Relaxed structures: InGa2PSb2

Films of InGa2PSb2 with (11-20) faces were cut to different thicknesses. Each has the bulk's composition, and bare surfaces. Indices refer to the conventional cell of the ordered crystal (P3m1). The in-plane lattice was held at the bulk's, and all atoms relaxed.

InGa2PSb2 (P3m1), relaxed in PBE (VASP):
{"group": "P3m1", "cell": {"a": 4.329, "c": 10.699}, "sites": [["Ga", "1a", 0, 0, 0.025], ["Ga", "1b", "1/3", "2/3", 0.3078], ["In", "1c", "2/3", "1/3", 0.672], ["P", "1a", 0, 0, 0.2481], ["Sb", "1b", "1/3", "2/3", 0.5598], ["Sb", "1c", "2/3", "1/3", 0.9372]]}

The (11-20) surface of InGa2PSb2 (P3m1), 4.3 Å film, relaxed in PBE (VASP):
12
Lattice="10.6985 0 0 0 7.4974 0 0 0 15.1643" pbc="T T F"
Sb 4.786 1.185 5.982
Sb 0.855 5.915 6.126
P 8.161 3.562 6.684
In 3.469 6.46 7.208
Ga 7.117 1.505 7.269
Ga 10.382 3.865 7.401
Ga 10.382 0.116 7.763
Ga 7.117 5.254 7.895
In 3.469 2.711 7.956
P 8.161 7.311 8.48
Sb 0.855 2.167 9.039
Sb 4.786 4.934 9.182

The (11-20) surface of InGa2PSb2 (P3m1), 6.5 Å film, relaxed in PBE (VASP):
18
Lattice="10.6985 0 0 0 7.4974 0 0 0 17.3286" pbc="T T F"
Sb 4.756 1.383 6.007
Sb 0.567 6.286 6.192
P 8.047 3.652 6.597
In 3.399 6.48 6.712
Ga 10.358 3.903 6.968
Ga 7.213 1.442 7.076
Sb 0.926 2.243 8.664
In 3.855 2.182 8.664
Ga 7.449 4.818 8.664
Sb 4.728 4.891 8.664
Ga 10.558 7.228 8.664
P 8.114 7.317 8.664
Ga 7.213 1.442 10.253
Ga 10.358 3.903 10.36
In 3.399 6.48 10.617
P 8.047 3.652 10.731
Sb 0.567 6.286 11.136
Sb 4.756 1.383 11.322

The (11-20) surface of InGa2PSb2 (P3m1), 8.7 Å film, relaxed in PBE (VASP):
24
Lattice="10.6985 0 0 0 7.4974 0 0 0 19.493" pbc="T T F"
Sb 4.824 1.334 5.88
Sb 0.582 6.271 6.134
P 7.996 3.672 6.726
In 3.394 6.545 6.785
Ga 10.298 3.973 7.08
Ga 7.161 1.459 7.233
In 3.694 2.336 8.331
Ga 10.544 7.337 8.513
Sb 0.835 2.336 8.733
Sb 4.692 4.95 8.734
Ga 7.396 4.908 8.707
P 8.124 7.362 8.764
P 8.124 3.614 10.729
Sb 4.692 1.201 10.759
Ga 7.396 1.159 10.786
Sb 0.835 6.084 10.76
Ga 10.544 3.588 10.98
In 3.694 6.085 11.162
Ga 7.161 5.208 12.26
Ga 10.298 0.224 12.413
In 3.394 2.796 12.708
P 7.996 7.421 12.767
Sb 0.582 2.522 13.359
Sb 4.824 5.083 13.613
